Relaxed structures: Pt3Se4Te2

In Pt3Se4Te2, every Pt atom was replaced by Zr, Sn, Hf or W. Each began in the structure of Pt3Se4Te2, and the atoms and the lattice relaxed within its symmetry.

Pt3Se4Te2 (P3m1), relaxed in rVV10:
{"group": "P3m1", "cell": {"a": 3.937, "c": 15.568}, "sites": [["Pt", "1a", 0, 0, 0.0052], ["Pt", "1a", 0, 0, 0.3242], ["Pt", "1a", 0, 0, 0.665], ["Se", "1b", "1/3", "2/3", 0.087], ["Se", "1c", "2/3", "1/3", 0.2397], ["Se", "1c", "2/3", "1/3", 0.5805], ["Se", "1c", "2/3", "1/3", 0.9242], ["Te", "1b", "1/3", "2/3", 0.4164], ["Te", "1b", "1/3", "2/3", 0.7578]]}

W3Se4Te2 (P3m1), unstable to distortion according to a learned potential, relaxed in rVV10:
{"group": "P3m1", "cell": {"a": 3.428, "c": 20.449}, "sites": [["Se", "1b", "1/3", "2/3", 0.0894], ["Se", "1c", "2/3", "1/3", 0.2391], ["Se", "1c", "2/3", "1/3", 0.5816], ["Se", "1c", "2/3", "1/3", 0.9251], ["Te", "1b", "1/3", "2/3", 0.4163], ["Te", "1b", "1/3", "2/3", 0.7588], ["W", "1a", 0, 0, 0.0072], ["W", "1a", 0, 0, 0.32], ["W", "1a", 0, 0, 0.6625]]}

W3Se4Te2 (P3m1), held on the lattice of Pt3Se4Te2, relaxed in rVV10:
{"group": "P3m1", "cell": {"a": 3.937, "c": 15.571}, "sites": [["Se", "1b", "1/3", "2/3", 0.0906], ["Se", "1c", "2/3", "1/3", 0.2368], ["Se", "1c", "2/3", "1/3", 0.5778], ["Se", "1c", "2/3", "1/3", 0.9182], ["Te", "1b", "1/3", "2/3", 0.4247], ["Te", "1b", "1/3", "2/3", 0.766], ["W", "1a", 0, 0, 0.0055], ["W", "1a", 0, 0, 0.319], ["W", "1a", 0, 0, 0.6614]]}
